Monoclinic Cr3Ag4CuO8 from first principles

The starting structure is that of Li4Cr3CoO8 (P2/m), with Li replaced by Ag, and Co replaced by Cu.

Method
VASP relaxed the atoms and the lattice in PBE+U, with PBE PAW potentials (O, Cr_pv, Cu, Ag), a 520 eV cutoff, Gaussian smearing of 0.05 eV, U = 3.7 eV on Cr d and 5×4×4 k-points along the computed cell's own vectors. r2SCAN was run once at that geometry, with no U, from the same starting spins. Its potential for Cr has the 3p shell in the core. The spins are collinear and spin–orbit coupling is left out, so no moment has an orbital part. An atom's moment is the part within a sphere round it, so the atoms' moments needn't add up to the cell's. In a test, such moments on V to Ni lay typically 0.2 to 0.4 μB from measured ordered moments. In a test, a search of spin orders like the one below ended with antiparallel spins for three in four known antiferromagnets, and with parallel ones for seven in eight ferromagnets.

Computing times, on virtual CPUs of a shared server
Method | k-points | Work | Runs | Total CPU time
PBE+U (VASP) | 5×4×4 | 1 cell of 16 atoms, relaxed | 9 | 3.5 h
r2SCAN (VASP) | 5×4×4 | 1 cell of 16 atoms, fixed geometry | 1 | 44 min
A total includes any relaxation, mostly from another method's geometry, and further runs for band edges, spin states, other properties or references, whose cells and meshes can differ.

A machine-learned potential finds that the relaxed structure, once disturbed, distorts and gains about 122 meV per atom or more. The atoms moved far, or the cell changed much in shape, as it relaxed. So its bonds may not be those of the starting structure. The relaxed crystal lies within 0.1 Å of the higher symmetry P2/m. In a test of crystals so near a higher symmetry, about one in twenty had stopped over 1 meV per atom short of its minimum. In a metal, r2SCAN tends to overstate moments. The PBE+U formation energy is against the pure elements, each relaxed by the same method but with no U on Cr. It includes the fitted corrections of Wang et al. (2021) that the Materials Project uses: −0.687 eV for each O and −1.999 eV for each Cr. In a test on known compounds, such values lay typically 0.05 eV per atom from measured enthalpies, and over 0.18 in one case of ten. It doesn't show whether the crystal is stable against other compounds.

Structure
The crystal is monoclinic (P2). Its 16-atom cell in extended XYZ format, in Å:
16
Lattice="5.2459 0 -0.6414 0 5.9634 0 -2.3317 0 6.294" pbc="T T T"
O 3.043 1.528 1.558
O 3.041 4.447 1.55
O 2.478 5.963 3.745
O 0.436 5.963 1.908
O 2.483 2.975 3.751
O -0.129 1.528 4.095
O 0.431 2.975 1.902
O -0.127 4.447 4.102
Cr -1.166 2.99 3.147
Cr 1.457 1.483 2.826
Cr 1.457 4.464 2.826
Cu -1.166 0.003 3.147
Ag 0 1.476 0
Ag 0 4.48 0
Ag 2.623 0.003 -0.321
Ag 2.623 2.982 -0.321

Spin moments in μB, in the same order of atoms:
PBE+U: −0.13 −0.08 −0.13 −0.13 −0.02 −0.13 −0.02 −0.08 2.93 2.93 −2.91 −0.63 0.00 −0.02 −0.01 −0.03
r2SCAN: −0.16 −0.12 −0.13 −0.13 −0.01 −0.16 −0.01 −0.12 2.84 2.82 −2.82 −0.79 0.01 −0.01 −0.01 −0.04

Results
Net spin moment of the 16-atom cell: PBE+U gives 1.54 μB, r2SCAN gives 1.18 μB
Formation energy: PBE+U gives −1.315 eV/atom
Volume: PBE+U gives 11.75 Å³ per atom

In PBE+U the state given has antiparallel spins that don't cancel, and no gap or one of under 0.1 eV. Its spins started with sizes of 4 μB on Cr and 1 μB on Cu. The crystal was first relaxed from a start with parallel spins, and two other patterns of signs were then tried at that geometry. The lower lay 24 meV per atom of Cr or Cu below the first state, so it was relaxed in its turn and is the one given. The first had parallel spins, with a net moment of 10.08 μB for this cell. An order that wasn't tried may lie lower. The relaxation kept the symmetry of the atoms and their starting spins. Any distortions of under 0.02 Å were then averaged out. The crystal started in the space group P2/m and ended in P2. That change may belong to this one state at 0 K, and need not be seen in a sample.